Relaxed structures: Th2Sb2TeSe

In Th2Sb2TeSe at 3 GPa, every Th atom was replaced by Zr, La or Hf. Each began in the structure of Th2Sb2TeSe, and the atoms and the lattice relaxed at 3 GPa within its symmetry.

Zr2Sb2TeSe (P21/m), at 3 GPa, relaxed in r2SCAN:
{"group": "P2_1/m", "cell": {"a": 8.252, "b": 3.984, "c": 8.525, "beta": 90.64}, "sites": [["Sb", "2e", 0.0087, 0.75, 0.1223], ["Sb", "2e", 0.0199, 0.25, 0.3732], ["Se", "2e", 0.3738, 0.75, 0.8778], ["Te", "2e", 0.3794, 0.75, 0.3705], ["Zr", "2e", 0.2575, 0.25, 0.6485], ["Zr", "2e", 0.2787, 0.25, 0.1075]]}

Zr2Sb2TeSe (P21/m), at 3 GPa, relaxed in PBEsol:
{"group": "P2_1/m", "cell": {"a": 8.188, "b": 3.819, "c": 8.619, "beta": 91.19}, "sites": [["Sb", "2e", 0.0067, 0.75, 0.1227], ["Sb", "2e", 0.0304, 0.25, 0.3743], ["Se", "2e", 0.3756, 0.75, 0.8774], ["Te", "2e", 0.3814, 0.75, 0.3703], ["Zr", "2e", 0.2563, 0.25, 0.6553], ["Zr", "2e", 0.2819, 0.25, 0.1067]]}

La2Sb2TeSe (P21/m), at 3 GPa, relaxed in r2SCAN:
{"group": "P2_1/m", "cell": {"a": 8.607, "b": 4.28, "c": 9.348, "beta": 90.42}, "sites": [["La", "2e", 0.1337, 0.75, 0.2826], ["La", "2e", 0.388, 0.25, 0.706], ["Sb", "2e", 0.1324, 0.25, 0.9956], ["Sb", "2e", 0.3704, 0.75, 0.996], ["Se", "2e", 0.3745, 0.25, 0.3707], ["Te", "2e", 0.1255, 0.75, 0.6288]]}

La2Sb2TeSe (P21/m), at 3 GPa, relaxed in PBEsol:
{"group": "P2_1/m", "cell": {"a": 8.509, "b": 4.233, "c": 9.119, "beta": 90.18}, "sites": [["La", "2e", 0.1363, 0.75, 0.2822], ["La", "2e", 0.3863, 0.25, 0.7054], ["Sb", "2e", 0.1268, 0.25, 0.9951], ["Sb", "2e", 0.376, 0.75, 0.9945], ["Se", "2e", 0.3745, 0.25, 0.3685], ["Te", "2e", 0.1233, 0.75, 0.6319]]}

Hf2Sb2TeSe (P21/m), at 3 GPa, relaxed in r2SCAN:
{"group": "P2_1/m", "cell": {"a": 8.253, "b": 3.824, "c": 9.851, "beta": 107.43}, "sites": [["Hf", "2e", 0.2059, 0.25, 0.7222], ["Hf", "2e", 0.3097, 0.25, 0.1015], ["Sb", "2e", 0.047, 0.75, 0.1274], ["Sb", "2e", 0.0692, 0.25, 0.4048], ["Se", "2e", 0.3521, 0.75, 0.9108], ["Te", "2e", 0.4709, 0.75, 0.328]]}

Hf2Sb2TeSe (P21/m), at 3 GPa, relaxed in PBEsol:
{"group": "P2_1/m", "cell": {"a": 8.141, "b": 3.754, "c": 9.653, "beta": 106.76}, "sites": [["Hf", "2e", 0.2121, 0.25, 0.7203], ["Hf", "2e", 0.3112, 0.25, 0.1062], ["Sb", "2e", 0.0428, 0.75, 0.1268], ["Sb", "2e", 0.0727, 0.25, 0.4013], ["Se", "2e", 0.3551, 0.75, 0.9113], ["Te", "2e", 0.4674, 0.75, 0.337]]}
